Relaxed structures: NbPtGe

One point defect at a time was put into NbPtGe: Pt-on-Ge antisite; Nb vacancy; Ge-on-Nb antisite. The perfect cell has 36 atoms. Its lattice was held, and the atoms relaxed.

NbPtGe (P-6m2), relaxed in PBEsol:
{"group": "P-6m2", "cell": {"a": 4.315, "c": 2.92}, "sites": [["Ge", "1d", "1/3", "2/3", 0.5], ["Nb", "1e", "2/3", "1/3", 0], ["Pt", "1b", 0, 0, 0.5]]}

A neutral Pt-on-Ge antisite in NbPtGe (P-6m2), 36-atom cell, relaxed in r2SCAN:
{"group": "P-6m2", "cell": {"a": 8.662, "c": 8.848}, "sites": [["Ge", "2g", 0, 0, 0.3012], ["Ge", "3j", 0.0031, 0.5015, 0], ["Ge", "6n", 0.0011, 0.5005, 0.329], ["Nb", "1f", "2/3", "1/3", 0.5], ["Nb", "2i", "2/3", "1/3", 0.1714], ["Nb", "3k", 0.1648, 0.3297, 0.5], ["Nb", "6n", 0.1653, 0.3306, 0.1598], ["Pt", "1a", 0, 0, 0], ["Pt", "1c", "1/3", "2/3", 0], ["Pt", "2h", "1/3", "2/3", 0.3408], ["Pt", "3j", 0.3484, 0.1742, 0], ["Pt", "6n", 0.3315, 0.1657, 0.3417]]}

A neutral Pt-on-Ge antisite in NbPtGe (P-6m2), 36-atom cell, relaxed in PBEsol:
{"group": "P-6m2", "cell": {"a": 8.631, "c": 8.759}, "sites": [["Ge", "2g", 0, 0, 0.3065], ["Ge", "3j", 0.0029, 0.5015, 0], ["Ge", "6n", 0.0015, 0.5008, 0.3318], ["Nb", "1f", "2/3", "1/3", 0.5], ["Nb", "2i", "2/3", "1/3", 0.1704], ["Nb", "3k", 0.1642, 0.3284, 0.5], ["Nb", "6n", 0.1652, 0.3303, 0.1608], ["Pt", "1a", 0, 0, 0], ["Pt", "1c", "1/3", "2/3", 0], ["Pt", "2h", "1/3", "2/3", 0.3395], ["Pt", "3j", 0.3467, 0.1734, 0], ["Pt", "6n", 0.3327, 0.1664, 0.3394]]}

A neutral Nb vacancy in NbPtGe (P-6m2), 36-atom cell, relaxed in r2SCAN:
{"group": "P-6m2", "cell": {"a": 8.662, "c": 8.848}, "sites": [["Ge", "1d", "1/3", "2/3", 0.5], ["Ge", "2h", "1/3", "2/3", 0.1539], ["Ge", "3k", 0.3331, 0.1665, 0.5], ["Ge", "6n", 0.326, 0.163, 0.1566], ["Nb", "2g", 0, 0, 0.3388], ["Nb", "3j", 0.5058, 0.0116, 0], ["Nb", "6n", 0.001, 0.5005, 0.3321], ["Pt", "1f", "2/3", "1/3", 0.5], ["Pt", "2i", "2/3", "1/3", 0.1894], ["Pt", "3k", 0.1681, 0.3362, 0.5], ["Pt", "6n", 0.1678, 0.3357, 0.1737]]}

A neutral Nb vacancy in NbPtGe (P-6m2), 36-atom cell, relaxed in PBEsol:
{"group": "P-6m2", "cell": {"a": 8.631, "c": 8.759}, "sites": [["Ge", "1d", "1/3", "2/3", 0.5], ["Ge", "2h", "1/3", "2/3", 0.1575], ["Ge", "3k", 0.3329, 0.1664, 0.5], ["Ge", "6n", 0.3267, 0.1634, 0.1582], ["Nb", "2g", 0, 0, 0.3375], ["Nb", "3j", 0.5048, 0.0097, 0], ["Nb", "6n", 0.001, 0.5005, 0.3322], ["Pt", "1f", "2/3", "1/3", 0.5], ["Pt", "2i", "2/3", "1/3", 0.1872], ["Pt", "3k", 0.1679, 0.3358, 0.5], ["Pt", "6n", 0.1677, 0.3354, 0.172]]}

A neutral Ge-on-Nb antisite in NbPtGe (P-6m2), 36-atom cell, relaxed in r2SCAN:
{"group": "P-6m2", "cell": {"a": 8.662, "c": 8.848}, "sites": [["Ge", "1a", 0, 0, 0], ["Ge", "1d", "1/3", "2/3", 0.5], ["Ge", "2h", "1/3", "2/3", 0.1536], ["Ge", "3k", 0.3348, 0.1674, 0.5], ["Ge", "6n", 0.3375, 0.1688, 0.1714], ["Nb", "2g", 0, 0, 0.3426], ["Nb", "3j", 0.5058, 0.0115, 0], ["Nb", "6n", 0.0054, 0.5027, 0.333], ["Pt", "1f", "2/3", "1/3", 0.5], ["Pt", "2i", "2/3", "1/3", 0.1892], ["Pt", "3k", 0.1678, 0.3355, 0.5], ["Pt", "6n", 0.1656, 0.3312, 0.1671]]}

A neutral Ge-on-Nb antisite in NbPtGe (P-6m2), 36-atom cell, relaxed in PBEsol:
{"group": "P-6m2", "cell": {"a": 8.631, "c": 8.759}, "sites": [["Ge", "1a", 0, 0, 0], ["Ge", "1d", "1/3", "2/3", 0.5], ["Ge", "2h", "1/3", "2/3", 0.1571], ["Ge", "3k", 0.3345, 0.1672, 0.5], ["Ge", "6n", 0.3376, 0.1688, 0.1706], ["Nb", "2g", 0, 0, 0.3402], ["Nb", "3j", 0.5043, 0.0087, 0], ["Nb", "6n", 0.0043, 0.5022, 0.333], ["Pt", "1f", "2/3", "1/3", 0.5], ["Pt", "2i", "2/3", "1/3", 0.1861], ["Pt", "3k", 0.1675, 0.3349, 0.5], ["Pt", "6n", 0.166, 0.332, 0.1675]]}
